Relaxed structures: ZrNbRu2Si2

Biaxial strain was applied to ZrNbRu2Si2 in the (010) plane. Positive strain is tensile. Indices refer to the conventional cell of the ordered crystal (Pm). On the hexagonal axes of the simpler crystal in which Zr and Nb aren't told apart, (010) is of the type {0001}. The atoms and the rest of the lattice relaxed, so that the only stress is the imposed one.

ZrNbRu2Si2 (Pm), unstable to distortion according to a learned potential, relaxed in r2SCAN (VASP):
{"group": "Pm", "cell": {"a": 6.55, "b": 3.756, "c": 11.183, "beta": 90.4}, "sites": [["Nb", "1b", 0.4266, 0.5, 0.0017], ["Nb", "1b", 0.7866, 0.5, 0.2071], ["Nb", "1b", 0.9199, 0.5, 0.4969], ["Ru", "1a", 0.1228, 0, 0.878], ["Ru", "1a", 0.1237, 0, 0.1241], ["Ru", "1a", 0.2519, 0, 0.4975], ["Ru", "1a", 0.6208, 0, 0.6224], ["Ru", "1a", 0.6226, 0, 0.3759], ["Ru", "1a", 0.7569, 0, 0.0033], ["Si", "1a", 0.4974, 0, 0.8383], ["Si", "1a", 0.5021, 0, 0.1651], ["Si", "1a", 0.9895, 0, 0.3319], ["Si", "1a", 0.9942, 0, 0.6613], ["Si", "1b", 0.012, 0.5, 0.0045], ["Si", "1b", 0.5105, 0.5, 0.5002], ["Zr", "1b", 0.2865, 0.5, 0.7095], ["Zr", "1b", 0.2871, 0.5, 0.2904], ["Zr", "1b", 0.7889, 0.5, 0.792]]}

ZrNbRu2Si2 (Pm), unstable to distortion according to a learned potential, relaxed in PBEsol (VASP):
{"group": "Pm", "cell": {"a": 6.532, "b": 3.718, "c": 11.14, "beta": 90.39}, "sites": [["Nb", "1b", 0.425, 0.5, 0.0017], ["Nb", "1b", 0.7875, 0.5, 0.2059], ["Nb", "1b", 0.9177, 0.5, 0.4968], ["Ru", "1a", 0.1223, 0, 0.8779], ["Ru", "1a", 0.1235, 0, 0.1241], ["Ru", "1a", 0.2535, 0, 0.4976], ["Ru", "1a", 0.6204, 0, 0.6226], ["Ru", "1a", 0.622, 0, 0.3762], ["Ru", "1a", 0.7578, 0, 0.0031], ["Si", "1a", 0.4971, 0, 0.8381], ["Si", "1a", 0.5018, 0, 0.1651], ["Si", "1a", 0.9895, 0, 0.332], ["Si", "1a", 0.994, 0, 0.6613], ["Si", "1b", 0.0129, 0.5, 0.0046], ["Si", "1b", 0.5112, 0.5, 0.5002], ["Zr", "1b", 0.2869, 0.5, 0.7082], ["Zr", "1b", 0.2877, 0.5, 0.2916], ["Zr", "1b", 0.7894, 0.5, 0.7929]]}

ZrNbRu2Si2 (Pm), -1% biaxial strain in the (010) plane, relaxed in r2SCAN (VASP):
{"group": "Pm", "cell": {"a": 6.484, "b": 3.807, "c": 11.07, "beta": 90.39}, "sites": [["Nb", "1b", 0.4299, 0.5, 0.0013], ["Nb", "1b", 0.7846, 0.5, 0.21], ["Nb", "1b", 0.925, 0.5, 0.4971], ["Ru", "1a", 0.1227, 0, 0.8781], ["Ru", "1a", 0.1238, 0, 0.124], ["Ru", "1a", 0.2512, 0, 0.4975], ["Ru", "1a", 0.6212, 0, 0.6223], ["Ru", "1a", 0.6233, 0, 0.3754], ["Ru", "1a", 0.7556, 0, 0.0031], ["Si", "1a", 0.4973, 0, 0.8376], ["Si", "1a", 0.5016, 0, 0.165], ["Si", "1a", 0.9907, 0, 0.3318], ["Si", "1a", 0.9948, 0, 0.662], ["Si", "1b", 0.0105, 0.5, 0.0046], ["Si", "1b", 0.5104, 0.5, 0.5004], ["Zr", "1b", 0.2848, 0.5, 0.7113], ["Zr", "1b", 0.2858, 0.5, 0.2885], ["Zr", "1b", 0.787, 0.5, 0.7899]]}

ZrNbRu2Si2 (Pm), -1% biaxial strain in the (010) plane, relaxed in PBEsol (VASP):
{"group": "Pm", "cell": {"a": 6.467, "b": 3.768, "c": 11.029, "beta": 90.4}, "sites": [["Nb", "1b", 0.4278, 0.5, 0.0014], ["Nb", "1b", 0.786, 0.5, 0.208], ["Nb", "1b", 0.9213, 0.5, 0.4969], ["Ru", "1a", 0.1222, 0, 0.878], ["Ru", "1a", 0.1237, 0, 0.124], ["Ru", "1a", 0.2529, 0, 0.4976], ["Ru", "1a", 0.6207, 0, 0.6224], ["Ru", "1a", 0.6226, 0, 0.376], ["Ru", "1a", 0.757, 0, 0.0029], ["Si", "1a", 0.4971, 0, 0.8376], ["Si", "1a", 0.5015, 0, 0.1651], ["Si", "1a", 0.9904, 0, 0.332], ["Si", "1a", 0.9945, 0, 0.6618], ["Si", "1b", 0.0121, 0.5, 0.0046], ["Si", "1b", 0.5109, 0.5, 0.5005], ["Zr", "1b", 0.2853, 0.5, 0.71], ["Zr", "1b", 0.2866, 0.5, 0.2899], ["Zr", "1b", 0.7877, 0.5, 0.7912]]}

ZrNbRu2Si2 (Pm), +1% biaxial strain in the (010) plane, relaxed in r2SCAN (VASP):
{"group": "Pm", "cell": {"a": 6.614, "b": 3.708, "c": 11.293, "beta": 90.39}, "sites": [["Nb", "1b", 0.424, 0.5, 0.0019], ["Nb", "1b", 0.788, 0.5, 0.205], ["Nb", "1b", 0.9164, 0.5, 0.4967], ["Ru", "1a", 0.1228, 0, 0.8779], ["Ru", "1a", 0.1236, 0, 0.1241], ["Ru", "1a", 0.2527, 0, 0.4975], ["Ru", "1a", 0.6204, 0, 0.6225], ["Ru", "1a", 0.6218, 0, 0.3761], ["Ru", "1a", 0.7581, 0, 0.0034], ["Si", "1a", 0.4973, 0, 0.8389], ["Si", "1a", 0.5024, 0, 0.1651], ["Si", "1a", 0.9883, 0, 0.3319], ["Si", "1a", 0.9936, 0, 0.6607], ["Si", "1b", 0.013, 0.5, 0.0046], ["Si", "1b", 0.511, 0.5, 0.5], ["Zr", "1b", 0.2882, 0.5, 0.2921], ["Zr", "1b", 0.2882, 0.5, 0.7077], ["Zr", "1b", 0.7905, 0.5, 0.7938]]}

ZrNbRu2Si2 (Pm), +1% biaxial strain in the (010) plane, relaxed in PBEsol (VASP):
{"group": "Pm", "cell": {"a": 6.598, "b": 3.669, "c": 11.251, "beta": 90.4}, "sites": [["Nb", "1b", 0.4227, 0.5, 0.0019], ["Nb", "1b", 0.7888, 0.5, 0.2041], ["Nb", "1b", 0.9145, 0.5, 0.4967], ["Ru", "1a", 0.1223, 0, 0.8777], ["Ru", "1a", 0.1234, 0, 0.1242], ["Ru", "1a", 0.2541, 0, 0.4976], ["Ru", "1a", 0.6201, 0, 0.6228], ["Ru", "1a", 0.6213, 0, 0.3763], ["Ru", "1a", 0.7589, 0, 0.0032], ["Si", "1a", 0.497, 0, 0.8387], ["Si", "1a", 0.502, 0, 0.1651], ["Si", "1a", 0.9885, 0, 0.3321], ["Si", "1a", 0.9935, 0, 0.6608], ["Si", "1b", 0.0135, 0.5, 0.0046], ["Si", "1b", 0.5112, 0.5, 0.5], ["Zr", "1b", 0.2885, 0.5, 0.7067], ["Zr", "1b", 0.2888, 0.5, 0.2931], ["Zr", "1b", 0.791, 0.5, 0.7945]]}

ZrNbRu2Si2 (Pm), +2% biaxial strain in the (010) plane, relaxed in r2SCAN (VASP):
{"group": "Pm", "cell": {"a": 6.68, "b": 3.659, "c": 11.405, "beta": 90.39}, "sites": [["Nb", "1b", 0.4218, 0.5, 0.0022], ["Nb", "1b", 0.7892, 0.5, 0.2032], ["Nb", "1b", 0.9131, 0.5, 0.4965], ["Ru", "1a", 0.1226, 0, 0.8777], ["Ru", "1a", 0.1234, 0, 0.1242], ["Ru", "1a", 0.2537, 0, 0.4975], ["Ru", "1a", 0.6198, 0, 0.6228], ["Ru", "1a", 0.621, 0, 0.3763], ["Ru", "1a", 0.7594, 0, 0.0035], ["Si", "1a", 0.497, 0, 0.8396], ["Si", "1a", 0.5026, 0, 0.165], ["Si", "1a", 0.9872, 0, 0.3319], ["Si", "1a", 0.9931, 0, 0.66], ["Si", "1b", 0.014, 0.5, 0.0047], ["Si", "1b", 0.5112, 0.5, 0.4998], ["Zr", "1b", 0.2892, 0.5, 0.2937], ["Zr", "1b", 0.2897, 0.5, 0.706], ["Zr", "1b", 0.7921, 0.5, 0.7954]]}

ZrNbRu2Si2 (Pm), +2% biaxial strain in the (010) plane, relaxed in PBEsol (VASP):
{"group": "Pm", "cell": {"a": 6.663, "b": 3.622, "c": 11.363, "beta": 90.4}, "sites": [["Nb", "1b", 0.4207, 0.5, 0.0021], ["Nb", "1b", 0.7899, 0.5, 0.2027], ["Nb", "1b", 0.9119, 0.5, 0.4966], ["Ru", "1a", 0.1223, 0, 0.8774], ["Ru", "1a", 0.1234, 0, 0.1243], ["Ru", "1a", 0.2547, 0, 0.4975], ["Ru", "1a", 0.6197, 0, 0.6231], ["Ru", "1a", 0.6207, 0, 0.3763], ["Ru", "1a", 0.7599, 0, 0.0033], ["Si", "1a", 0.4968, 0, 0.8393], ["Si", "1a", 0.5023, 0, 0.1649], ["Si", "1a", 0.9876, 0, 0.3321], ["Si", "1a", 0.9931, 0, 0.6602], ["Si", "1b", 0.0139, 0.5, 0.0045], ["Si", "1b", 0.511, 0.5, 0.4999], ["Zr", "1b", 0.2896, 0.5, 0.2944], ["Zr", "1b", 0.29, 0.5, 0.7053], ["Zr", "1b", 0.7924, 0.5, 0.796]]}

ZrNbRu2Si2 (Pm), +2% biaxial strain in the (010) plane, other dimensions held, relaxed in r2SCAN (VASP):
{"group": "Pm", "cell": {"a": 6.68, "b": 3.757, "c": 11.405, "beta": 90.39}, "sites": [["Nb", "1b", 0.425, 0.5, 0.0022], ["Nb", "1b", 0.7878, 0.5, 0.2048], ["Nb", "1b", 0.9171, 0.5, 0.4965], ["Ru", "1a", 0.1225, 0, 0.8782], ["Ru", "1a", 0.1231, 0, 0.1239], ["Ru", "1a", 0.2526, 0, 0.4974], ["Ru", "1a", 0.6201, 0, 0.6221], ["Ru", "1a", 0.6217, 0, 0.3763], ["Ru", "1a", 0.7582, 0, 0.0037], ["Si", "1a", 0.497, 0, 0.8392], ["Si", "1a", 0.5025, 0, 0.1652], ["Si", "1a", 0.9878, 0, 0.3317], ["Si", "1a", 0.9933, 0, 0.6606], ["Si", "1b", 0.0136, 0.5, 0.0047], ["Si", "1b", 0.5116, 0.5, 0.4998], ["Zr", "1b", 0.2878, 0.5, 0.292], ["Zr", "1b", 0.288, 0.5, 0.7079], ["Zr", "1b", 0.7904, 0.5, 0.7937]]}

ZrNbRu2Si2 (Pm), +2% biaxial strain in the (010) plane, other dimensions held, relaxed in PBEsol (VASP):
{"group": "Pm", "cell": {"a": 6.663, "b": 3.718, "c": 11.363, "beta": 90.4}, "sites": [["Nb", "1b", 0.4236, 0.5, 0.0021], ["Nb", "1b", 0.7886, 0.5, 0.2038], ["Nb", "1b", 0.9151, 0.5, 0.4965], ["Ru", "1a", 0.1219, 0, 0.8781], ["Ru", "1a", 0.1229, 0, 0.1239], ["Ru", "1a", 0.2543, 0, 0.4975], ["Ru", "1a", 0.6197, 0, 0.6224], ["Ru", "1a", 0.6211, 0, 0.3765], ["Ru", "1a", 0.7591, 0, 0.0035], ["Si", "1a", 0.4967, 0, 0.839], ["Si", "1a", 0.5021, 0, 0.1652], ["Si", "1a", 0.988, 0, 0.3319], ["Si", "1a", 0.9933, 0, 0.6606], ["Si", "1b", 0.0142, 0.5, 0.0047], ["Si", "1b", 0.5119, 0.5, 0.4999], ["Zr", "1b", 0.2884, 0.5, 0.7067], ["Zr", "1b", 0.2885, 0.5, 0.2931], ["Zr", "1b", 0.7909, 0.5, 0.7946]]}
